CaZn2GaAl (Imm2)

The starting structure is a calculated one from the Alexandria database (agm005004390).

How was it computed?
The geometry is from r2SCAN (our DFT code, 500 eV cutoff) under symmetry constraints. Values from PBEsol (our DFT code) and the machine-learned potential MACE-MPA-0 follow a separate relaxation.

Computing times, on virtual CPUs of a shared AMD EPYC server
Method | k-points | One run
r2SCAN (our DFT code) | 9×9×9 | 60 s on 1 CPU
r2SCAN (VASP) | 9×9×9 | not given
PBEsol (our DFT code) | 9×9×9 | 40 s on 1 CPU
mBEEF (VASP) | 9×9×9 | not given
r2SCAN+rVV10 (our DFT code) | 9×9×9 | 2.2 min on 2 CPUs
HSE06 (our DFT code) | 9×9×9 | 62 s on 6 CPUs
MACE-MPA-0 | n/a | under 1 s on 1 CPU
One run is the wall time to compute the 5-atom cell from scratch, at fixed geometry with those k-points, plus any analysis of its bands, orbitals and charges, which differs between methods.

The density of states is a broadened average over interpolated bands, and can be 20% or more from the value at the Fermi level itself.

Where are the atoms?
The crystal is orthorhombic (Imm2). Its primitive cell in extended XYZ format, in Å:
5
Lattice="-4.1066 0 0 0 4.1137 0 2.0533 -2.0569 -5.5762" pbc="T T T"
Al -2.053 0 -2.783
Ca -2.053 2.057 -5.576
Zn -2.053 2.057 -1.243
Zn 0 2.057 -2.784
Ga 0 0 -4.353

What does the calculation predict?
Formation energy (eV/atom): r2SCAN gives −0.379, PBEsol gives −0.341, MACE-MPA-0 gives −0.327
Volume per atom (Å³): r2SCAN gives 18.84, PBEsol gives 18.48, MACE-MPA-0 gives 19.38
Bulk modulus (GPa): PBEsol gives 66, MACE-MPA-0 gives 54
Density of states at E_F (states/eV per atom): r2SCAN gives 0.34, PBEsol gives 0.36
Highest phonon at Γ (cm⁻¹): PBEsol gives 259, MACE-MPA-0 gives 226

It has no band gap in r2SCAN. It has none in HSE06 either.

What is known of its stability?
At 0 K, PBEsol finds no imaginary vibration at the zone centre.